Relaxed structures: BaPtBiO6

A uniaxial stress strained BaPtBiO6 along [11-20]. Positive strain is tensile. The atoms and the rest of the lattice relaxed, so that the only stress is the imposed one.

BaPtBiO6 (P312), -1% uniaxial strain along [11-20], relaxed in r2SCAN:
{"group": "C2", "cell": {"a": 5.391, "b": 9.487, "c": 5.776, "beta": 90.4}, "sites": [["Ba", "2a", 0, 0.0003, 0], ["Bi", "2b", 0, 0.3346, 0.5], ["O", "4c", 0.1261, 0.5116, 0.3048], ["O", "4c", 0.166, 0.808, 0.3058], ["O", "4c", 0.1989, 0.1799, 0.3071], ["Pt", "2b", 0, 0.666, 0.5]]}

BaPtBiO6 (P312), -1% uniaxial strain along [11-20], relaxed in PBEsol:
{"group": "C2", "cell": {"a": 5.401, "b": 9.503, "c": 5.686, "beta": 90.36}, "sites": [["Ba", "2a", 0, 0.0003, 0], ["Bi", "2b", 0, 0.3346, 0.5], ["O", "4c", 0.1283, 0.5131, 0.3028], ["O", "4c", 0.1629, 0.8083, 0.3036], ["O", "4c", 0.2002, 0.1782, 0.3051], ["Pt", "2b", 0, 0.666, 0.5]]}

BaPtBiO6 (P312), -1% uniaxial strain along [11-20], relaxed in HSE06 (doubtful: the cells may differ in a second way, such as a distortion that only some of them made, so their differences needn't come from the stated change):
{"group": "C2", "cell": {"a": 5.358, "b": 9.482, "c": 5.765, "beta": 90.36}, "sites": [["Ba", "2a", 0, 0.9999, 0], ["Bi", "2b", 0, 0.3387, 0.5], ["O", "4c", 0.1224, 0.5118, 0.303], ["O", "4c", 0.1722, 0.8079, 0.3059], ["O", "4c", 0.197, 0.1776, 0.3167], ["Pt", "2b", 0, 0.6668, 0.5]]}

BaPtBiO6 (P312), -0.5% uniaxial strain along [11-20], relaxed in r2SCAN:
{"group": "C2", "cell": {"a": 5.418, "b": 9.46, "c": 5.769, "beta": 90.2}, "sites": [["Ba", "2a", 0, 0.0002, 0], ["Bi", "2b", 0, 0.334, 0.5], ["O", "4c", 0.1272, 0.5115, 0.3053], ["O", "4c", 0.1674, 0.8082, 0.3058], ["O", "4c", 0.201, 0.18, 0.3064], ["Pt", "2b", 0, 0.6663, 0.5]]}

BaPtBiO6 (P312), -0.5% uniaxial strain along [11-20], relaxed in PBEsol:
{"group": "C2", "cell": {"a": 5.428, "b": 9.476, "c": 5.679, "beta": 90.18}, "sites": [["Ba", "2a", 0, 0.0001, 0], ["Bi", "2b", 0, 0.334, 0.5], ["O", "4c", 0.1294, 0.513, 0.3032], ["O", "4c", 0.1642, 0.8085, 0.3036], ["O", "4c", 0.2022, 0.1783, 0.3044], ["Pt", "2b", 0, 0.6663, 0.5]]}

BaPtBiO6 (P312), +0.5% uniaxial strain along [11-20], relaxed in r2SCAN:
{"group": "C2", "cell": {"a": 5.473, "b": 9.406, "c": 5.755, "beta": 90.18}, "sites": [["Ba", "2a", 0, 0.0002, 0], ["Bi", "2b", 0, 0.6673, 0.5], ["O", "4c", 0.1293, 0.4887, 0.6938], ["O", "4c", 0.1699, 0.1913, 0.6942], ["O", "4c", 0.2048, 0.8198, 0.6948], ["Pt", "2b", 0, 0.333, 0.5]]}

BaPtBiO6 (P312), +0.5% uniaxial strain along [11-20], relaxed in PBEsol:
{"group": "C2", "cell": {"a": 5.483, "b": 9.424, "c": 5.664, "beta": 90.17}, "sites": [["Ba", "2a", 0, 0.0002, 0], ["Bi", "2b", 0, 0.6673, 0.5], ["O", "4c", 0.1313, 0.4872, 0.6959], ["O", "4c", 0.1666, 0.191, 0.6963], ["O", "4c", 0.2061, 0.8216, 0.697], ["Pt", "2b", 0, 0.333, 0.5]]}

BaPtBiO6 (P312), +0.5% uniaxial strain along [11-20], relaxed in HSE06 (doubtful: the cells may differ in a second way, such as a distortion that only some of them made, so their differences needn't come from the stated change):
{"group": "C2", "cell": {"a": 5.44, "b": 9.367, "c": 5.757, "beta": 90.41}, "sites": [["Ba", "2a", 0, 0.997, 0], ["Bi", "2b", 0, 0.3316, 0.5], ["O", "4c", 0.1239, 0.5095, 0.3071], ["O", "4c", 0.172, 0.8091, 0.3092], ["O", "4c", 0.2076, 0.1847, 0.303], ["Pt", "2b", 0, 0.6648, 0.5]]}

BaPtBiO6 (P312), +1% uniaxial strain along [11-20], relaxed in r2SCAN:
{"group": "C2", "cell": {"a": 5.5, "b": 9.38, "c": 5.748, "beta": 90.36}, "sites": [["Ba", "2a", 0, 0.0004, 0], ["Bi", "2b", 0, 0.6679, 0.5], ["O", "4c", 0.1303, 0.4887, 0.6934], ["O", "4c", 0.1711, 0.1911, 0.6942], ["O", "4c", 0.2066, 0.8197, 0.6954], ["Pt", "2b", 0, 0.3326, 0.5]]}

BaPtBiO6 (P312), +1% uniaxial strain along [11-20], relaxed in PBEsol:
{"group": "C2", "cell": {"a": 5.51, "b": 9.399, "c": 5.656, "beta": 90.33}, "sites": [["Ba", "2a", 0, 0.0003, 0], ["Bi", "2b", 0, 0.6679, 0.5], ["O", "4c", 0.1322, 0.4872, 0.6955], ["O", "4c", 0.1677, 0.1908, 0.6962], ["O", "4c", 0.2079, 0.8215, 0.6976], ["Pt", "2b", 0, 0.3327, 0.5]]}

BaPtBiO6 (P312), +1% uniaxial strain along [11-20], relaxed in HSE06 (doubtful: the cells may differ in a second way, such as a distortion that only some of them made, so their differences needn't come from the stated change):
{"group": "C2", "cell": {"a": 5.467, "b": 9.342, "c": 5.751, "beta": 90.25}, "sites": [["Ba", "2a", 0, 0.9967, 0], ["Bi", "2b", 0, 0.3311, 0.5], ["O", "4c", 0.1245, 0.5095, 0.3073], ["O", "4c", 0.1731, 0.8094, 0.3093], ["O", "4c", 0.2091, 0.1846, 0.3028], ["Pt", "2b", 0, 0.6652, 0.5]]}

BaPtBiO6 (P312), +1% uniaxial strain along [11-20], other dimensions held, relaxed in r2SCAN:
{"group": "C2", "cell": {"a": 5.5, "b": 9.432, "c": 5.763, "beta": 90.0}, "sites": [["Ba", "2a", 0, 0.0002, 0], ["Bi", "2b", 0, 0.6674, 0.5], ["O", "4c", 0.1287, 0.4886, 0.6931], ["O", "4c", 0.1694, 0.1915, 0.6935], ["O", "4c", 0.2048, 0.8197, 0.6942], ["Pt", "2b", 0, 0.3329, 0.5]]}

BaPtBiO6 (P312), +1% uniaxial strain along [11-20], other dimensions held, relaxed in PBEsol:
{"group": "C2", "cell": {"a": 5.51, "b": 9.45, "c": 5.671, "beta": 90.0}, "sites": [["Ba", "2a", 0, 0.0002, 0], ["Bi", "2b", 0, 0.6674, 0.5], ["O", "4c", 0.1308, 0.487, 0.6951], ["O", "4c", 0.166, 0.1911, 0.6955], ["O", "4c", 0.2062, 0.8215, 0.6964], ["Pt", "2b", 0, 0.333, 0.5]]}

BaPtBiO6 (P312), +1% uniaxial strain along [11-20], other dimensions held, relaxed in HSE06 (doubtful: the cells may differ in a second way, such as a distortion that only some of them made, so their differences needn't come from the stated change):
{"group": "C2", "cell": {"a": 5.467, "b": 9.375, "c": 5.771, "beta": 90.0}, "sites": [["Ba", "2a", 0, 0.0032, 0], ["Bi", "2b", 0, 0.6688, 0.5], ["O", "4c", 0.125, 0.4904, 0.6919], ["O", "4c", 0.1738, 0.1908, 0.6902], ["O", "4c", 0.2097, 0.8153, 0.6964], ["Pt", "2b", 0, 0.3349, 0.5]]}
